Hf5Nb3In4 (Cm)

This crystal was built from Ti2In (Cmcm) by replacing Ti by Nb, then replacing 62.5% of the Nb by Hf in an ordered pattern.

The geometry is from r2SCAN (our DFT code, 500 eV cutoff) under symmetry constraints. Values from the hybrid HSE06 (our DFT code), PBEsol (our DFT code) and the machine-learned potential MACE-MPA-0 follow a separate relaxation.

Computing times, on virtual CPUs of a shared AMD EPYC server
Method | k-points | One run
r2SCAN (our DFT code) | 6×6×5 | 2.1 min on 2 CPUs
PBEsol (our DFT code) | 6×6×5 | 2.8 min on 1 CPU
OFR2 (VASP) | 6×6×5 | not given
r2SCAN+D3(BJ)+SOC (our DFT code) | 6×6×5 | 6.3 min on 12 CPUs
HSE06 (our DFT code) | 6×6×5 | 2 min on 12 CPUs
HSEsol (our DFT code) | 6×6×5 | 2 min on 12 CPUs
MACE-MPA-0 | n/a | under 1 s on 1 CPU
One run is the wall time to compute the 12-atom cell from scratch, at fixed geometry with those k-points, plus any analysis of its bands, orbitals and charges, which differs between methods.

HSE06 tends to make a metal's bands too wide and its moments too large, so a GGA is often nearer to measurement. The density of states is a broadened average over interpolated bands, and can be 20% or more from the value at the Fermi level itself. A review of the runs doubts the density of states, as the average over energy may be far from the value at the Fermi level itself, and can even change the other way.

Property | r2SCAN | HSE06 | PBEsol | MACE-MPA-0
Formation energy (eV/atom) | −0.145 | −0.128 | −0.115 | −0.075
Volume per atom (Å³) | 20.62 | 20.68 | 20.08 | 20.80
Bulk modulus (GPa) | 124 | n/a | 127 | 117
Density of states within 0.4 eV of E_F (states/eV per atom) | 0.74 | 0.56 | 0.81 | n/a
Shear modulus (GPa) | 45 | n/a | 43 | 33
Debye temperature from elasticity (K) | 247 | n/a | 242 | 212

It has no band gap in r2SCAN, and the states at the Fermi level are mainly Hf d and Nb d. It has none in HSE06 or HSEsol either.

At 0 K, PBEsol finds no imaginary vibration at the zone centre.

Monoclinic, Cm (No. 8), with a = 7.881 Å, b = 8.996 Å, c = 7.250 Å, β = 105.7°
Hf 2a (0.831, 0, 0.833), 4b (0.417, 0.249, 0.168), 2a (0.005, 0, 0.502), 2a (0.496, 0, 0.505)
Nb 2a (0.336, 0, 0.837), 4b (0.250, 0.254, 0.498)
In 2a (0.668, 0, 0.182), 2a (0.171, 0, 0.175), 4b (0.079, 0.248, 0.817)